Crystal record: Y6Rh4Zn3Au3 (Amm2)

Y6Rh4Zn3Au3 was built from Y3Rh2Au3 (P-62m) by replacing 50% of the Au by Zn in an ordered pattern.

Structure relaxed by r2SCAN in the program VASP. Relaxed separately: PBEsol (Quantum ESPRESSO) and the machine-learned potential PET-OMAD-S.

Computing times, on virtual CPUs of a shared Intel Xeon server
Method | k-points | One run
r2SCAN (VASP) | 5×5×4 | not given
r2SCAN (GPAW) | 5×5×4 | 30 min on 8 CPUs
PBEsol (Quantum ESPRESSO) | 5×5×4 | not given
HLE17 (VASP) | 5×5×4 | not given
PET-OMAD-S | n/a | under 1 s on 1 CPU
One run is the wall time to compute the 16-atom cell from scratch, at fixed geometry with those k-points, plus any analysis of its bands, orbitals and charges, which differs between methods.

The density of states is a broadened average over interpolated bands, and can be 20% or more from the value at the Fermi level itself.

{"space_group": "Amm2 (No. 38)", "abc_angstrom": [7.509, 12.377, 7.071], "angles": [90, 90, 90], "sites": [["Y", "8f", 0.2471, 0.2043, 0.2052], ["Y", "4c", 0.2531, 0, 0.5972], ["Rh", "4e", 0.5, 0.3253, 0.0102], ["Rh", "4d", 0, 0.1503, 0.4862], ["Zn", "4e", 0.5, 0.3832, 0.3873], ["Au", "4d", 0, 0.3819, 0.389], ["Au", "2b", 0.5, 0, 0.2207], ["Zn", "2a", 0, 0, 0.2186]]}

Formation energy (eV/atom): r2SCAN gives −0.767, PBEsol gives −0.694, PET-OMAD-S gives −0.715
Volume per atom (Å³): r2SCAN gives 20.53, PBEsol gives 19.88, PET-OMAD-S gives 19.87
Bulk modulus (GPa): PET-OMAD-S gives 97
Density of states within 0.4 eV of E_F (states/eV per atom): r2SCAN gives 0.61, PBEsol gives 0.66

It has no band gap in r2SCAN.

At 0 K, PET-OMAD-S finds no imaginary vibration in a supercell of 32 atoms. Its r2SCAN energy of mixing from Y3Rh2Au3 and Y3Rh2Zn3 in the P-62m structure is −13 meV/atom.